Relaxed structures: Sr2Pt3NiAl4

In Sr2Pt3NiAl4, one Sr atom in 6 was replaced by K, La or Hf. All runs used one cell of 30 atoms, in which the atoms and the lattice relaxed.

Sr2Pt3NiAl4 (C222), relaxed in r2SCAN (our DFT code):
{"group": "C222", "cell": {"a": 6.167, "b": 6.184, "c": 10.128}, "sites": [["Al", "2c", 0, 0.5, 0.5], ["Al", "2d", 0, 0, 0.5], ["Al", "4k", 0.25, 0.25, 0.1144], ["Ni", "2a", 0, 0, 0], ["Pt", "2b", 0, 0.5, 0], ["Pt", "4k", 0.25, 0.25, 0.3685], ["Sr", "4k", 0.25, 0.25, 0.7591]]}

Sr2Pt3NiAl4 (C222), relaxed in PBEsol (our DFT code):
{"group": "C222", "cell": {"a": 6.128, "b": 6.148, "c": 10.081}, "sites": [["Al", "2c", 0, 0.5, 0.5], ["Al", "2d", 0, 0, 0.5], ["Al", "4k", 0.25, 0.25, 0.1154], ["Ni", "2a", 0, 0, 0], ["Pt", "2b", 0, 0.5, 0], ["Pt", "4k", 0.25, 0.25, 0.368], ["Sr", "4k", 0.25, 0.25, 0.7595]]}

Sr2Pt3NiAl4 (C222), relaxed in HSE06 (our DFT code):
{"group": "C222", "cell": {"a": 6.198, "b": 6.21, "c": 10.041}, "sites": [["Al", "2c", 0, 0.5, 0.5], ["Al", "2d", 0, 0, 0.5], ["Al", "4k", 0.25, 0.25, 0.1135], ["Ni", "2a", 0, 0, 0], ["Pt", "2b", 0, 0.5, 0], ["Pt", "4k", 0.25, 0.25, 0.3688], ["Sr", "4k", 0.25, 0.25, 0.7589]]}

Sr2Pt3NiAl4 (C222), relaxed in HSEsol (our DFT code):
{"group": "C222", "cell": {"a": 6.145, "b": 6.157, "c": 9.974}, "sites": [["Al", "2c", 0, 0.5, 0.5], ["Al", "2d", 0, 0, 0.5], ["Al", "4k", 0.25, 0.25, 0.1137], ["Ni", "2a", 0, 0, 0], ["Pt", "2b", 0, 0.5, 0], ["Pt", "4k", 0.25, 0.25, 0.3682], ["Sr", "4k", 0.25, 0.25, 0.7593]]}

Sr2Pt3NiAl4 (C222), relaxed in rev-vdW-DF2 (CP2K):
{"group": "C222", "cell": {"a": 6.199, "b": 6.213, "c": 10.132}, "sites": [["Al", "2c", 0, 0.5, 0.5], ["Al", "2d", 0, 0, 0.5], ["Al", "4k", 0.25, 0.25, 0.1152], ["Ni", "2a", 0, 0, 0], ["Pt", "2b", 0, 0.5, 0], ["Pt", "4k", 0.25, 0.25, 0.3684], ["Sr", "4k", 0.25, 0.25, 0.7598]]}

K substituting for Sr in Sr2Pt3NiAl4 (C222), 1 in 6, relaxed in r2SCAN (our DFT code):
30
Lattice="4.3569 -4.3535 0 4.3761 8.7263 0 0 0 10.1477" pbc="T T T"
Ni 4.363 0.006 0.002
Pt 2.185 2.183 0.005
Al 2.173 -0.008 1.159
Al 2.197 4.374 1.159
Al 6.551 4.37 1.173
Sr 4.36 -2.171 2.44
Sr 4.366 2.184 2.44
K 4.373 6.546 2.461
Pt 2.199 0.021 3.743
Pt 6.527 -0.008 3.743
Pt 6.551 4.37 3.76
Al 2.174 -2.17 5.07
Al 0.007 -0.005 5.069
Al 4.363 0.006 5.08
Al 2.185 2.183 5.08
Al 6.552 2.183 5.07
Al 4.363 4.371 5.069
Pt 4.361 -2.174 6.408
Pt 4.366 2.187 6.408
Pt 4.373 6.546 6.403
Sr 2.178 0 7.711
Sr 2.192 4.366 7.711
Sr 6.551 4.37 7.7
Al 4.36 -2.173 8.984
Al 4.366 2.186 8.984
Al 4.373 6.546 8.99
Ni 4.352 -4.345 10.133
Pt 2.187 -2.185 10.139
Pt 6.54 2.197 10.139
Ni 4.374 4.358 10.133

K substituting for Sr in Sr2Pt3NiAl4 (C222), 1 in 6, relaxed in PBEsol (our DFT code):
30
Lattice="4.3337 -4.3311 0 4.3467 8.6752 0 0 0 10.0978" pbc="T T T"
Ni 4.338 0.004 0.002
Pt 2.171 2.17 0.007
Al 2.156 -0.012 1.161
Al 6.511 4.342 1.185
Al 2.186 4.352 1.161
Sr 4.337 -2.159 2.423
Sr 4.339 2.168 2.423
K 4.345 6.508 2.447
Pt 2.187 0.02 3.718
Pt 6.489 -0.012 3.718
Pt 6.511 4.342 3.74
Al 2.163 -2.157 5.045
Al 0.009 -0.004 5.044
Al 6.513 2.166 5.045
Al 4.333 4.344 5.044
Al 4.338 0.004 5.057
Al 2.171 2.17 5.057
Pt 4.336 -2.164 6.38
Pt 4.34 2.173 6.38
Pt 4.345 6.508 6.379
Sr 2.165 -0.001 7.679
Sr 2.178 4.341 7.679
Sr 6.511 4.342 7.665
Al 4.339 -2.16 8.927
Al 4.337 2.168 8.927
Al 4.345 6.508 8.939
Ni 4.324 -4.318 10.08
Pt 6.498 2.187 10.088
Ni 4.353 4.326 10.08
Pt 6.525 6.497 10.088

K substituting for Sr in Sr2Pt3NiAl4 (C222), 1 in 6, relaxed in HSE06 (our DFT code):
30
Lattice="4.3787 -4.3733 0 4.3835 8.7514 0 0 0 10.0806" pbc="T T T"
Ni 4.38 0.002 0.003
Pt 2.191 2.188 0.003
Al 2.181 -0.012 1.141
Al 2.201 4.388 1.141
Al 6.572 4.377 1.159
Sr 4.381 -2.183 2.425
Sr 4.38 2.186 2.425
K 4.383 6.564 2.447
Pt 2.209 0.019 3.719
Pt 6.552 -0.016 3.719
Pt 6.572 4.377 3.742
Al 2.187 -2.178 5.037
Al 0.009 -0.004 5.036
Al 4.38 0.002 5.046
Al 2.191 2.188 5.046
Al 6.574 2.182 5.037
Al 4.373 4.38 5.036
Pt 4.383 -2.185 6.365
Pt 4.378 2.188 6.365
Pt 4.383 6.564 6.358
Sr 6.572 4.377 7.644
Sr 2.187 -0.003 7.658
Sr 2.195 4.379 7.658
Al 4.38 -2.185 8.933
Al 4.38 2.188 8.933
Al 4.383 6.564 8.939
Ni 4.374 -4.361 10.068
Pt 2.198 -2.196 10.068
Pt 6.562 2.2 10.068
Ni 4.387 4.365 10.068

La substituting for Sr in Sr2Pt3NiAl4 (C222), 1 in 6, relaxed in r2SCAN (our DFT code):
30
Lattice="4.3553 -4.3525 0 4.3866 8.7363 0 0 0 10.1199" pbc="T T T"
Pt 2.179 -2.175 0.004
Ni 4.366 0.01 0.002
Pt 6.553 2.196 0.004
Ni 4.383 4.387 0.022
Ni 4.38 8.723 0.022
Al 2.179 0.008 1.164
Al 2.197 4.365 1.164
Al 6.559 4.379 1.166
Sr 4.359 -2.173 2.447
Sr 4.372 2.194 2.447
La 4.381 6.555 2.424
Pt 2.179 0 3.732
Pt 2.198 4.373 3.732
Pt 6.559 4.379 3.715
Al 6.574 2.205 5.048
Al 4.384 4.395 5.048
Al 6.544 6.552 5.048
Al 4.378 8.715 5.048
Al 4.366 0.01 5.062
Al 2.188 2.187 5.065
Pt 4.349 -2.184 6.383
Pt 4.383 2.205 6.383
Pt 4.381 6.555 6.413
Sr 2.189 0.007 7.671
Sr 6.543 0.014 7.671
Sr 6.559 4.379 7.676
Al 4.364 -2.174 8.959
Al 4.367 2.194 8.959
Al 4.381 6.555 8.963
Pt 2.188 2.187 10.117

La substituting for Sr in Sr2Pt3NiAl4 (C222), 1 in 6, relaxed in PBEsol (our DFT code):
30
Lattice="4.3285 -4.3254 0 4.3573 8.6795 0 0 0 10.0754" pbc="T T T"
Ni 4.338 0.01 0.001
Pt 6.518 2.181 0.007
Ni 4.355 4.368 0.025
Pt 6.515 6.518 0.007
Ni 4.35 8.657 0.025
Al 2.165 0.008 1.168
Al 2.183 4.337 1.168
Al 6.517 4.349 1.172
Sr 4.332 -2.159 2.43
Sr 4.344 2.178 2.43
La 4.353 6.512 2.411
Pt 2.165 0 3.708
Pt 2.182 4.344 3.708
Pt 6.517 4.349 3.695
Al 4.338 0.01 5.04
Al 2.174 2.172 5.042
Al 6.527 2.188 5.026
Al 4.354 4.361 5.025
Al 6.507 6.511 5.026
Al 4.351 8.663 5.025
Pt 4.323 -2.17 6.364
Pt 4.353 2.189 6.364
Pt 4.353 6.512 6.378
Sr 2.176 0.008 7.643
Sr 6.5 0.011 7.643
Sr 6.517 4.349 7.644
Al 4.333 -2.166 8.915
Al 4.344 2.185 8.915
Al 4.353 6.512 8.904
Pt 2.174 2.172 10.073

La substituting for Sr in Sr2Pt3NiAl4 (C222), 1 in 6, relaxed in HSE06 (our DFT code):
30
Lattice="4.3737 -4.3745 0 4.4204 8.7958 0 0 0 10.0075" pbc="T T T"
Pt 2.196 -2.184 0.006
Ni 4.389 0.016 0.004
Pt 6.583 2.215 0.006
Ni 4.415 4.409 0.015
Ni 8.784 4.418 0.015
Al 2.186 0.01 1.143
Al 2.219 4.395 1.143
Al 6.6 4.413 1.144
Sr 4.376 -2.183 2.424
Sr 4.403 2.215 2.424
La 4.413 6.601 2.4
Pt 2.192 0.007 3.696
Pt 2.213 4.399 3.696
Pt 6.6 4.413 3.673
Al 4.389 0.016 5.01
Al 2.202 2.203 5.014
Al 6.625 2.227 4.984
Al 4.415 4.44 4.985
Al 6.574 6.6 4.984
Al 4.41 8.761 4.985
Pt 4.362 -2.201 6.301
Pt 4.417 2.232 6.301
Pt 4.413 6.601 6.356
Sr 2.199 0.009 7.586
Sr 6.58 0.022 7.586
Sr 6.6 4.413 7.593
Al 4.391 -2.175 8.863
Al 4.387 2.206 8.863
Al 4.413 6.601 8.893
Pt 2.202 2.203 10.006

Hf substituting for Sr in Sr2Pt3NiAl4 (C222), 1 in 6, relaxed in r2SCAN (our DFT code):
30
Lattice="4.2878 -4.2784 0 4.3549 8.6239 0 0 0 10.1384" pbc="T T T"
Ni 4.31 0.022 0.04
Pt 2.166 2.162 0.021
Pt 6.5 2.204 0.052
Ni 8.596 4.257 0.111
Ni 4.379 4.412 0.111
Pt 6.475 6.464 0.052
Al 2.089 -0.018 1.205
Al 2.243 4.342 1.205
Al 6.488 4.334 1.246
Hf 4.344 6.474 2.393
Sr 4.29 -2.124 2.462
Sr 4.33 2.169 2.462
Pt 2.102 -0.041 3.705
Pt 6.488 4.334 3.661
Pt 2.23 4.364 3.705
Al 4.31 0.022 5.034
Al 2.166 2.162 5.034
Al 6.572 2.218 4.999
Al 4.368 4.422 4.995
Al 6.403 6.45 4.999
Al 4.319 8.525 4.995
Pt 4.257 -2.176 6.346
Pt 4.363 2.221 6.346
Pt 4.344 6.474 6.475
Sr 2.174 0.014 7.672
Sr 6.446 0.03 7.672
Sr 6.488 4.334 7.69
Al 4.287 -2.165 8.988
Al 4.333 2.21 8.988
Al 4.344 6.474 8.998

Hf substituting for Sr in Sr2Pt3NiAl4 (C222), 1 in 6, relaxed in PBEsol (our DFT code):
30
Lattice="4.2653 -4.2582 0 4.3111 8.5622 0 0 0 10.1153" pbc="T T T"
Ni 4.281 0.015 0.035
Pt 2.148 2.144 0.016
Pt 6.465 2.175 0.055
Ni 4.336 4.389 0.111
Pt 6.407 6.417 0.055
Ni 4.271 8.462 0.111
Al 2.086 -0.013 1.209
Al 2.21 4.302 1.209
Al 6.436 4.296 1.244
Hf 4.303 6.425 2.366
Sr 4.263 -2.12 2.451
Sr 4.298 2.15 2.451
Pt 2.092 -0.04 3.692
Pt 2.204 4.329 3.692
Pt 6.436 4.296 3.652
Al 4.281 0.015 5.027
Al 2.148 2.144 5.027
Al 6.507 2.191 4.994
Al 4.328 4.371 4.991
Al 6.365 6.401 4.994
Al 4.279 8.48 4.991
Pt 4.235 -2.166 6.352
Pt 4.326 2.196 6.352
Pt 4.303 6.425 6.446
Sr 2.162 0.013 7.661
Sr 6.399 0.018 7.661
Sr 6.436 4.296 7.673
Al 4.303 6.425 8.941
Al 4.252 -2.166 8.961
Al 4.309 2.197 8.961

Hf substituting for Sr in Sr2Pt3NiAl4 (C222), 1 in 6, relaxed in HSE06 (our DFT code):
30
Lattice="4.2759 -4.2781 0 4.4573 8.738 0 0 0 9.9904" pbc="T T T"
Ni 4.336 0.061 0.033
Pt 2.198 2.2 0.006
Pt 6.538 2.262 0.059
Ni 8.7 4.402 0.101
Ni 4.43 4.457 0.101
Pt 6.592 6.598 0.059
Al 2.112 0.018 1.181
Al 2.285 4.382 1.181
Al 6.565 4.43 1.18
Sr 4.292 -2.107 2.439
Sr 4.381 2.228 2.439
Hf 4.427 6.569 2.415
Pt 6.565 4.43 3.579
Pt 2.106 -0.027 3.668
Pt 2.291 4.426 3.668
Al 6.652 2.31 4.919
Al 4.45 4.518 4.92
Al 6.478 6.549 4.919
Al 4.404 8.62 4.92
Al 4.336 0.061 4.955
Al 2.198 2.2 4.957
Pt 4.251 -2.168 6.232
Pt 4.422 2.289 6.232
Pt 4.427 6.569 6.417
Sr 2.177 0.027 7.544
Sr 6.496 0.094 7.544
Sr 6.565 4.43 7.597
Al 4.303 -2.128 8.84
Al 4.37 2.249 8.84
Al 4.427 6.569 8.938

Hf substituting for Sr in Sr2Pt3NiAl4 (C222), 1 in 6, relaxed in HSEsol (our DFT code):
30
Lattice="4.2315 -4.2341 0 4.4267 8.664 0 0 0 9.9387" pbc="T T T"
Ni 4.297 0.065 0.035
Pt 2.181 2.182 0.006
Pt 6.48 2.248 0.057
Ni 4.394 4.418 0.095
Ni 8.626 4.377 0.095
Pt 6.54 6.546 0.057
Al 2.092 0.021 1.177
Al 2.27 4.344 1.177
Al 6.51 4.397 1.171
Sr 4.248 -2.083 2.423
Sr 4.345 2.214 2.423
Hf 4.394 6.514 2.408
Pt 2.086 -0.024 3.645
Pt 2.276 4.389 3.645
Pt 6.51 4.397 3.553
Al 4.297 0.065 4.93
Al 2.181 2.182 4.931
Al 6.589 2.298 4.898
Al 4.416 4.477 4.898
Al 6.431 6.496 4.898
Al 4.373 8.551 4.898
Pt 4.209 -2.143 6.208
Pt 4.384 2.273 6.208
Pt 4.394 6.514 6.387
Sr 2.157 0.029 7.507
Sr 6.436 0.101 7.507
Sr 6.51 4.397 7.562
Al 4.26 -2.104 8.79
Al 4.333 2.234 8.79
Al 4.394 6.514 8.887

Hf substituting for Sr in Sr2Pt3NiAl4 (C222), 1 in 6, relaxed in rev-vdW-DF2 (CP2K):
30
Lattice="4.3184 -4.3066 0 4.3784 8.6731 0 0 0 10.1289" pbc="T T T"
Ni 4.338 0.02 0.044
Pt 2.179 2.173 0.008
Pt 6.556 2.203 0.057
Ni 4.392 4.462 0.138
Pt 6.499 6.51 0.057
Ni 4.345 8.557 0.138
Al 2.125 -0.003 1.211
Al 2.234 4.35 1.211
Al 6.528 4.357 1.236
Hf 4.368 6.51 2.298
Sr 4.318 -2.144 2.451
Sr 4.359 2.184 2.451
Pt 2.126 -0.033 3.708
Pt 2.233 4.38 3.708
Pt 6.528 4.357 3.661
Al 4.338 0.02 5.037
Al 2.179 2.173 5.038
Al 6.602 2.226 4.996
Al 4.392 4.434 4.992
Al 6.453 6.487 4.996
Al 4.345 8.585 4.992
Pt 4.288 -2.19 6.356
Pt 4.389 2.23 6.356
Pt 4.368 6.51 6.453
Sr 2.19 0.014 7.673
Sr 6.487 0.026 7.673
Sr 6.528 4.357 7.689
Al 4.308 -2.188 8.978
Al 4.369 2.227 8.978
Al 4.368 6.51 8.961
